Relaxed structures: Ga2Se5

In Ga2Se5, one Ga atom in 8 was replaced by Si, Zn or Sn. All runs used one cell of 28 atoms, in which the atoms and the lattice relaxed.

Ga2Se5 (I4/m), relaxed in r2SCAN+D3(BJ):
{"group": "I4/m", "cell": {"a": 7.287, "c": 6.42}, "sites": [["Ga", "4d", 0, 0.5, 0.25], ["Se", "2a", 0, 0, 0], ["Se", "8h", 0.1745, 0.6787, 0]]}

Si substituting for Ga in Ga2Se5 (I4/m), 1 in 8, relaxed in r2SCAN:
{"group": "I-4", "cell": {"a": 10.582, "c": 12.779}, "sites": [["Ga", "2a", 0, 0, 0], ["Ga", "2b", 0, 0, 0.5], ["Ga", "2c", 0, 0.5, 0.25], ["Ga", "4e", 0, 0, 0.248], ["Ga", "4f", 0, 0.5, 0.5038], ["Se", "8g", 0.0003, 0.3332, 0.8661], ["Se", "8g", 0.0022, 0.3285, 0.3771], ["Se", "8g", 0.006, 0.826, 0.1241], ["Se", "8g", 0.0135, 0.8286, 0.6256], ["Se", "8g", 0.2398, 0.2528, 0.3739], ["Si", "2d", 0, 0.5, 0.75]]}

Si substituting for Ga in Ga2Se5 (I4/m), 1 in 8, relaxed in PBEsol:
{"group": "I-4", "cell": {"a": 10.304, "c": 12.691}, "sites": [["Ga", "2a", 0, 0, 0], ["Ga", "2b", 0, 0, 0.5], ["Ga", "2c", 0, 0.5, 0.25], ["Ga", "4e", 0, 0, 0.2484], ["Ga", "4f", 0, 0.5, 0.5026], ["Se", "8g", 0.0001, 0.18, 0.1242], ["Se", "8g", 0.0012, 0.6779, 0.3769], ["Se", "8g", 0.0021, 0.6728, 0.8664], ["Se", "8g", 0.0042, 0.8221, 0.6258], ["Se", "8g", 0.243, 0.2514, 0.3734], ["Si", "2d", 0, 0.5, 0.75]]}

Si substituting for Ga in Ga2Se5 (I4/m), 1 in 8, relaxed in r2SCAN+D3(BJ):
{"group": "I-4", "cell": {"a": 10.396, "c": 12.715}, "sites": [["Ga", "2a", 0, 0, 0], ["Ga", "2b", 0, 0, 0.5], ["Ga", "2c", 0, 0.5, 0.25], ["Ga", "4e", 0, 0, 0.2478], ["Ga", "4f", 0, 0.5, 0.5033], ["Se", "8g", 0.0014, 0.8228, 0.124], ["Se", "8g", 0.0025, 0.6745, 0.3769], ["Se", "8g", 0.0042, 0.6695, 0.8664], ["Se", "8g", 0.0083, 0.8255, 0.6257], ["Se", "8g", 0.2405, 0.2521, 0.3741], ["Si", "2d", 0, 0.5, 0.75]]}

Zn substituting for Ga in Ga2Se5 (I4/m), 1 in 8, relaxed in r2SCAN:
{"group": "I-4", "cell": {"a": 10.398, "c": 12.969}, "sites": [["Ga", "2a", 0, 0, 0], ["Ga", "2b", 0, 0, 0.5], ["Ga", "2c", 0, 0.5, 0.25], ["Ga", "4e", 0, 0, 0.251], ["Ga", "4f", 0, 0.5, 0.0029], ["Se", "8g", 0.0016, 0.3248, 0.374], ["Se", "8g", 0.0021, 0.8241, 0.6244], ["Se", "8g", 0.0063, 0.3246, 0.878], ["Se", "8g", 0.0076, 0.826, 0.1253], ["Se", "8g", 0.2419, 0.2546, 0.8785], ["Zn", "2d", 0, 0.5, 0.75]]}

Zn substituting for Ga in Ga2Se5 (I4/m), 1 in 8, relaxed in PBEsol:
{"group": "I-4", "cell": {"a": 10.095, "c": 12.894}, "sites": [["Ga", "2a", 0, 0, 0], ["Ga", "2b", 0, 0, 0.5], ["Ga", "2c", 0, 0.5, 0.25], ["Ga", "4e", 0, 0, 0.251], ["Ga", "4f", 0, 0.5, 0.001], ["Se", "8g", 0.0012, 0.1806, 0.1253], ["Se", "8g", 0.0019, 0.6819, 0.8771], ["Se", "8g", 0.004, 0.6814, 0.3744], ["Se", "8g", 0.004, 0.1823, 0.6243], ["Se", "8g", 0.2443, 0.2524, 0.8785], ["Zn", "2d", 0, 0.5, 0.75]]}

Zn substituting for Ga in Ga2Se5 (I4/m), 1 in 8, relaxed in r2SCAN+D3(BJ):
{"group": "I-4", "cell": {"a": 10.202, "c": 12.914}, "sites": [["Ga", "2a", 0, 0, 0], ["Ga", "2b", 0, 0, 0.5], ["Ga", "2c", 0, 0.5, 0.25], ["Ga", "4e", 0, 0, 0.2512], ["Ga", "4f", 0, 0.5, 0.0022], ["Se", "8g", 0.0006, 0.3212, 0.8778], ["Se", "8g", 0.0019, 0.8229, 0.1255], ["Se", "8g", 0.0026, 0.179, 0.6244], ["Se", "8g", 0.003, 0.6781, 0.3742], ["Se", "8g", 0.242, 0.2539, 0.8779], ["Zn", "2d", 0, 0.5, 0.75]]}

Sn substituting for Ga in Ga2Se5 (I4/m), 1 in 8, spin-polarized, relaxed in r2SCAN:
{"group": "I-4", "cell": {"a": 10.484, "c": 13.171}, "sites": [["Ga", "2a", 0, 0, 0], ["Ga", "2b", 0, 0, 0.5], ["Ga", "2c", 0, 0.5, 0.25], ["Ga", "4e", 0, 0, 0.2526], ["Ga", "4f", 0, 0.5, 0.007], ["Se", "8g", 0.0046, 0.3158, 0.8946], ["Se", "8g", 0.0062, 0.8285, 0.1261], ["Se", "8g", 0.0071, 0.3255, 0.3714], ["Se", "8g", 0.0076, 0.8265, 0.6238], ["Se", "8g", 0.2459, 0.7515, 0.1216], ["Sn", "2d", 0, 0.5, 0.75]]}

Sn substituting for Ga in Ga2Se5 (I4/m), 1 in 8, spin-polarized, relaxed in PBEsol:
{"group": "I-4", "cell": {"a": 10.193, "c": 13.071}, "sites": [["Ga", "2a", 0, 0, 0], ["Ga", "2b", 0, 0, 0.5], ["Ga", "2c", 0, 0.5, 0.25], ["Ga", "4e", 0, 0, 0.2521], ["Ga", "4f", 0, 0.5, 0.0067], ["Se", "8g", 0, 0.319, 0.3716], ["Se", "8g", 0.0011, 0.1782, 0.1253], ["Se", "8g", 0.0012, 0.8199, 0.6235], ["Se", "8g", 0.0019, 0.6906, 0.8943], ["Se", "8g", 0.2466, 0.751, 0.1214], ["Sn", "2d", 0, 0.5, 0.75]]}

Sn substituting for Ga in Ga2Se5 (I4/m), 1 in 8, spin-polarized, relaxed in r2SCAN+D3(BJ):
{"group": "I-4", "cell": {"a": 10.298, "c": 13.106}, "sites": [["Ga", "2a", 0, 0, 0], ["Ga", "2b", 0, 0, 0.5], ["Ga", "2c", 0, 0.5, 0.25], ["Ga", "4e", 0, 0, 0.2526], ["Ga", "4f", 0, 0.5, 0.0067], ["Se", "8g", 0.0003, 0.6872, 0.894], ["Se", "8g", 0.0014, 0.8254, 0.1262], ["Se", "8g", 0.0022, 0.3225, 0.3715], ["Se", "8g", 0.0025, 0.8233, 0.6239], ["Se", "8g", 0.2461, 0.7515, 0.122], ["Sn", "2d", 0, 0.5, 0.75]]}
